Crystal record: Zn3Al (C2/m)

The starting structure is a calculated one from the Alexandria database (agm003190361).

r2SCAN: meta-GGA DFT (our DFT code), gave the structure
HSE06: hybrid DFT (our DFT code), relaxed for itself
PBEsol: plane-wave DFT (our DFT code), relaxed for itself
SevenNet-0: machine-learned potential, relaxed for itself

Computing times, on virtual CPUs of a shared AMD EPYC server
Method | k-points | One run
r2SCAN (our DFT code) | 14×14×8 | 74 s on 1 CPU
PBEsol (our DFT code) | 14×14×8 | 52 s on 1 CPU
r2SCAN-L (VASP) | 14×14×8 | not given
r2SCAN+D4 (our DFT code) | 14×14×8 | 1.7 min on 2 CPUs
HISS (our DFT code) | 11×11×7 | 58 s on 4 CPUs
HSE06 (our DFT code) | 11×11×7 | 51 s on 4 CPUs
SevenNet-0 | n/a | under 1 s on 1 CPU
One run is the wall time to compute the 4-atom cell from scratch, at fixed geometry with those k-points, plus any analysis of its bands, orbitals and charges, which differs between methods.

The Fermi velocity is from interpolated bands, which at times puts it 10 to 20% too low. HSE06 tends to make a metal's bands too wide and its moments too large, so a GGA is often nearer to measurement. The density of states is a broadened average over interpolated bands, and can be 20% or more from the value at the Fermi level itself.

data_Zn3Al
_symmetry_space_group_name_H-M 'C2/m'
_symmetry_Int_Tables_number 12
_cell_length_a 8.777
_cell_length_b 2.917
_cell_length_c 4.713
_cell_angle_alpha 90
_cell_angle_beta 98.44
_cell_angle_gamma 90
loop_
_atom_site_label
_atom_site_fract_x
_atom_site_fract_y
_atom_site_fract_z
Al1 0 0.5 0.5
Zn1 0 0 0
Zn2 0.7506 0 0.2481

Property | r2SCAN | HSE06 | PBEsol | SevenNet-0
Formation energy (eV/atom) | 0.038 | 0.038 | 0.025 | 0.007
Volume per atom (Å³) | 14.92 | 15.69 | 14.80 | 15.48
Bulk modulus (GPa) | n/a | 69 | 83 | n/a
Density of states at E_F (states/eV per atom) | 0.27 | 0.26 | 0.28 | n/a
Highest phonon at Γ (cm⁻¹) | 288 | 271 | 284 | 199
Mean Fermi velocity (10⁵ m/s) | 14.0 | 14.5 | 13.4 | n/a

It has no band gap in r2SCAN. It has none in HISS or HSE06 either.

At 0 K, r2SCAN finds no imaginary vibration at the zone centre, though SevenNet-0 finds almost no stiffness against one strain. In r2SCAN it is unstable against its elements.